Monoclinic La4As3Br3 from first principles

This crystal was built from Bi4As3Br3 (C2/m; itself made from Bi2Se3 by substitution) by replacing Bi by La.

The geometry is from PBE (VASP, 450 eV cutoff) under symmetry constraints. Values from the machine-learned potential PET-MAD-S 1.6 follow a separate relaxation.

Computing times, on virtual CPUs of a shared server
Method | k-points | One run
PBE (VASP) | 9×5×9 | 5.5 min on 8 CPUs
TPSS (VASP) | 9×5×9 | 8.7 min on 16 CPUs
PET-MAD-S 1.6 | n/a | under 1 s on 1 CPU
One run is the wall time to compute the 10-atom cell from scratch, at fixed geometry with those k-points, plus any analysis of its bands, orbitals and charges, which differs between methods.

An atom moved by 2.2 Å as the cell relaxed, so its bonds may not be those that it was built with. The cell's proportions changed by 34% as it relaxed. A machine-learned potential finds that this structure, once disturbed, distorts and gains at least 14 meV per atom. The formation energy's elemental references include the Br2 molecule. In PBE, the valence edge lies off the points of symmetry and was only roughly located, which at times puts the hole mass 10% or more off.

Property | PBE | PET-MAD-S 1.6
Band gap (eV) | 0.61 | n/a
Formation energy (eV/atom) | −1.599 | −1.872
Volume per atom (Å³) | 35.30 | 34.82
Bulk modulus (GPa) | n/a | 37
Harmonic-mean electron mass (m_e) | 0.805 | n/a
Harmonic-mean hole mass (m_e) | 0.97 | n/a

In PBE the gap is indirect; the valence edge is mainly As p; the conduction edge is mainly La d.

At 0 K, PET-MAD-S 1.6 finds no imaginary vibration in a supercell of 80 atoms.

data_La4As3Br3
_symmetry_space_group_name_H-M 'C2/m'
_symmetry_Int_Tables_number 12
_cell_length_a 20.956
_cell_length_b 4.3
_cell_length_c 7.988
_cell_angle_alpha 90
_cell_angle_beta 101.27
_cell_angle_gamma 90
loop_
_atom_site_label
_atom_site_fract_x
_atom_site_fract_y
_atom_site_fract_z
As1 0 0 0
As2 0.1782 0 0.3444
Br1 0.332 0 0.0848
Br2 0 0.5 0.5
La1 0.5707 0 0.2154
La2 0.2307 0 0.7169